LaFe (P-6m2)

LaFe was derived from LuFe (P-6m2; itself made from HfZr by substitution) by replacing Lu by La.

VASP relaxed the cell in PBE, with PBE PAW potentials (Fe, La), a 500 eV cutoff, Gaussian smearing of 0.1 eV. That geometry also served for r2SCAN (VASP) and all-electron LDA (FLEUR). A copy was also relaxed with the machine-learned potential SevenNet-l3i5.

Computing times, on virtual CPUs of a shared server
Method | k-points | One run
PBE (VASP) | 12×12×9 | not given
LDA (FLEUR) | 12×12×9 | 6.1 min on 1 CPU
r2SCAN (VASP) | 12×12×9 | not given
SevenNet-l3i5 | n/a | under 1 s on 1 CPU
One run is the wall time to compute the 2-atom cell from scratch, at fixed geometry with those k-points, plus any analysis of its bands, orbitals and charges, which differs between methods.

A machine-learned potential finds that this structure, once disturbed, distorts and gains at least 402 meV per atom. The density of states is a broadened average over interpolated bands, and can be 20% or more from the value at the Fermi level itself. The Fermi velocity is from interpolated bands, which at times puts it 10 to 20% too low. Bulk LaFe was computed with parallel spins. At its relaxed geometry under PBE, the lower of two antiparallel starts ends about 60 meV per magnetic atom higher, and no other order was tried.

The crystal is hexagonal (P-6m2). Its primitive cell in POSCAR format:
LaFe
1.0
3.7684 0 0
-1.8842 3.2635 0
0 0 4.0437
Fe La
1 1
Direct
0.3333 0.6667 0.5
0 0 0

Property | Method and value
Formation energy (eV/atom) | PBE gives 0.610, SevenNet-l3i5 gives 0.552
Spin moment per atom (μB) | PBE gives 0.84, r2SCAN gives 0.94, LDA gives 0.83
Volume per atom (Å³) | PBE gives 24.86, SevenNet-l3i5 gives 24.66
Density of states at E_F (states/eV per atom) | PBE gives 1.62, r2SCAN gives 1.10, LDA gives 1.81
Mean Fermi velocity (10⁵ m/s) | PBE gives 2.5, r2SCAN gives 3.2, LDA gives 2.3

It has no band gap in PBE, and the states at the Fermi level are mainly Fe d.

At 0 K, SevenNet-l3i5 finds almost no stiffness against one strain. In PBE it is unstable against its elements.